Computed properties of Na2LaInSe4 (P2/m)

Na2LaInSe4 was built from Li2LaBiSe4 (P2/m) by replacing Li by Na, then replacing Bi by In.

Method
PBEsol: plane-wave DFT (VASP), gave the structure
HSE06: hybrid DFT (VASP), relaxed for itself
PET-MAD-S 1.6: machine-learned potential, relaxed for itself
r2SCAN: meta-GGA DFT (VASP), relaxed for itself

Computing times, on virtual CPUs of a shared AMD EPYC server
Method | k-points | One run
PBEsol (VASP) | 4×6×4 | 3.9 min on 1 CPU
r2SCAN (VASP) | 4×6×4 | 3.2 min on 4 CPUs
r2SCAN-L (VASP) | 4×6×4 | 11 min on 4 CPUs
r2SCAN0 (VASP) | 2×4×2 | 3.8 min on 8 CPUs
HSE06 (VASP) | 2×4×2 | 3.8 min on 16 CPUs
RPA@r2SCAN (VASP) | n/a | 4 h on 16 CPUs
PET-MAD-S 1.6 | n/a | under 1 s on 1 CPU
One run is the wall time to compute the 8-atom cell from scratch, at fixed geometry with those k-points, plus any analysis of its bands, orbitals and charges, which differs between methods. Semilocal runs correct the energies, forces and stresses of HSE06 (VASP) for a coarse k-mesh, and a single run's time leaves them out. The RPA's time for a cell covers about twenty starts of its program, on the primitive cell and several k-meshes, which count as one run.

The HSE06 k-mesh is coarse, which can put its gap about 0.05 eV off.

Properties
Property | PBEsol | HSE06 | PET-MAD-S 1.6 | r2SCAN
Band gap (eV) | 0.50 | 1.37 | n/a | 0.99
Formation energy (eV/atom) | −1.214 | −1.404 | −1.489 | −1.476
Volume per atom (Å³) | 25.86 | 26.42 | 26.31 | 26.34
Bulk modulus (GPa) | 38 | n/a | 39 | n/a
Harmonic-mean electron mass (m_e) | 0.122 | n/a | n/a | 0.175
Harmonic-mean hole mass (m_e) | 0.32 | n/a | n/a | 0.49

In PBEsol the gap is direct; the valence edge is mainly Se p. r2SCAN0 typically makes a semiconductor's gap 0.7 eV too wide. The hybrid r2SCAN0 in the program VASP disagrees on the band gap, giving 2.35 eV.

Stability
At 0 K, PBEsol finds no imaginary vibration at the zone centre. The RPA's numerical error is about 5 meV per atom in a crystal with a clear gap and 15 in one without, or at times three times that, so it doesn't resolve smaller differences. In RPA@r2SCAN (VASP), at the PBEsol geometry and so with some strain energy, this crystal's formation energy from the elements is −1.426 eV/atom.

Structure
The crystal is monoclinic (P2/m). Its primitive cell in extended XYZ format, in Å:
8
Lattice="7.3963 0 0.1661 0 4.148 0 -2.4976 0 6.6872" pbc="T T T"
Na 0 0 0
Na -1.249 2.074 3.344
Se 0.065 0 5.009
Se 4.833 0 1.845
Se 1.33 2.074 1.91
Se 3.569 2.074 4.943
La 3.698 2.074 0.083
In 2.449 0 3.427

Na has 6 Se at 2.95 to 3.12 Å; La has 6 Se at 2.95 to 2.99 Å; In has 6 Se at 2.80 to 2.86 Å.